Relaxed structures: HfPd8

A uniaxial stress strained HfPd8 along [001]. Positive strain is tensile. The atoms and the rest of the lattice relaxed, so that the only stress is the imposed one.

HfPd8 (I4/mmm), relaxed in r2SCAN+SOC:
{"group": "I4/mmm", "cell": {"a": 8.36, "c": 3.946}, "sites": [["Hf", "2a", 0, 0, 0], ["Pd", "8h", 0.166, 0.166, 0.5], ["Pd", "8i", 0, 0.3318, 0]]}

HfPd8 (I4/mmm), +1% uniaxial strain along [001], relaxed in r2SCAN:
{"group": "I4/mmm", "cell": {"a": 8.327, "c": 3.986}, "sites": [["Hf", "2a", 0, 0, 0], ["Pd", "8h", 0.1661, 0.1661, 0.5], ["Pd", "8i", 0, 0.3316, 0]]}

HfPd8 (I4/mmm), +1% uniaxial strain along [001], relaxed in PBEsol:
{"group": "I4/mmm", "cell": {"a": 8.267, "c": 3.953}, "sites": [["Hf", "2a", 0, 0, 0], ["Pd", "8h", 0.1664, 0.1664, 0.5], ["Pd", "8i", 0, 0.3324, 0]]}

HfPd8 (I4/mmm), +1% uniaxial strain along [001], relaxed in r2SCAN+SOC:
{"group": "I4/mmm", "cell": {"a": 8.326, "c": 3.986}, "sites": [["Hf", "2a", 0, 0, 0], ["Pd", "8h", 0.1661, 0.1661, 0.5], ["Pd", "8i", 0, 0.3316, 0]]}

HfPd8 (I4/mmm), +1% uniaxial strain along [001], relaxed in HSE06:
{"group": "I4/mmm", "cell": {"a": 8.308, "c": 4.016}, "sites": [["Hf", "2a", 0, 0, 0], ["Pd", "8h", 0.166, 0.166, 0.5], ["Pd", "8i", 0, 0.3308, 0]]}

HfPd8 (I4/mmm), +2% uniaxial strain along [001], relaxed in r2SCAN:
{"group": "I4/mmm", "cell": {"a": 8.294, "c": 4.026}, "sites": [["Hf", "2a", 0, 0, 0], ["Pd", "8h", 0.1662, 0.1662, 0.5], ["Pd", "8i", 0, 0.3313, 0]]}

HfPd8 (I4/mmm), +2% uniaxial strain along [001], relaxed in PBEsol:
{"group": "I4/mmm", "cell": {"a": 8.235, "c": 3.992}, "sites": [["Hf", "2a", 0, 0, 0], ["Pd", "8h", 0.1665, 0.1665, 0.5], ["Pd", "8i", 0, 0.3322, 0]]}

HfPd8 (I4/mmm), +2% uniaxial strain along [001], relaxed in r2SCAN+SOC:
{"group": "I4/mmm", "cell": {"a": 8.293, "c": 4.025}, "sites": [["Hf", "2a", 0, 0, 0], ["Pd", "8h", 0.1662, 0.1662, 0.5], ["Pd", "8i", 0, 0.3313, 0]]}

HfPd8 (I4/mmm), +2% uniaxial strain along [001], relaxed in HSE06:
{"group": "I4/mmm", "cell": {"a": 8.274, "c": 4.056}, "sites": [["Hf", "2a", 0, 0, 0], ["Pd", "8h", 0.1661, 0.1661, 0.5], ["Pd", "8i", 0, 0.3305, 0]]}

HfPd8 (I4/mmm), +3% uniaxial strain along [001], relaxed in r2SCAN:
{"group": "I4/mmm", "cell": {"a": 8.262, "c": 4.065}, "sites": [["Hf", "2a", 0, 0, 0], ["Pd", "8h", 0.1663, 0.1663, 0.5], ["Pd", "8i", 0, 0.331, 0]]}

HfPd8 (I4/mmm), +3% uniaxial strain along [001], relaxed in PBEsol:
{"group": "I4/mmm", "cell": {"a": 8.205, "c": 4.031}, "sites": [["Hf", "2a", 0, 0, 0], ["Pd", "8h", 0.1666, 0.1666, 0.5], ["Pd", "8i", 0, 0.3319, 0]]}

HfPd8 (I4/mmm), +3% uniaxial strain along [001], relaxed in r2SCAN+SOC:
{"group": "I4/mmm", "cell": {"a": 8.262, "c": 4.065}, "sites": [["Hf", "2a", 0, 0, 0], ["Pd", "8h", 0.1663, 0.1663, 0.5], ["Pd", "8i", 0, 0.331, 0]]}

HfPd8 (I4/mmm), +3% uniaxial strain along [001], relaxed in HSE06:
{"group": "I4/mmm", "cell": {"a": 8.242, "c": 4.096}, "sites": [["Hf", "2a", 0, 0, 0], ["Pd", "8h", 0.1661, 0.1661, 0.5], ["Pd", "8i", 0, 0.3303, 0]]}

HfPd8 (I4/mmm), +3% uniaxial strain along [001], other dimensions held, relaxed in r2SCAN:
{"group": "I4/mmm", "cell": {"a": 8.361, "c": 4.065}, "sites": [["Hf", "2a", 0, 0, 0], ["Pd", "8h", 0.166, 0.166, 0.5], ["Pd", "8i", 0, 0.3307, 0]]}

HfPd8 (I4/mmm), +3% uniaxial strain along [001], other dimensions held, relaxed in PBEsol:
{"group": "I4/mmm", "cell": {"a": 8.3, "c": 4.031}, "sites": [["Hf", "2a", 0, 0, 0], ["Pd", "8h", 0.1664, 0.1664, 0.5], ["Pd", "8i", 0, 0.3318, 0]]}

HfPd8 (I4/mmm), +3% uniaxial strain along [001], other dimensions held, relaxed in r2SCAN+SOC:
{"group": "I4/mmm", "cell": {"a": 8.36, "c": 4.065}, "sites": [["Hf", "2a", 0, 0, 0], ["Pd", "8h", 0.166, 0.166, 0.5], ["Pd", "8i", 0, 0.3307, 0]]}

HfPd8 (I4/mmm), +3% uniaxial strain along [001], other dimensions held, relaxed in HSE06:
{"group": "I4/mmm", "cell": {"a": 8.342, "c": 4.096}, "sites": [["Hf", "2a", 0, 0, 0], ["Pd", "8h", 0.1658, 0.1658, 0.5], ["Pd", "8i", 0, 0.3298, 0]]}
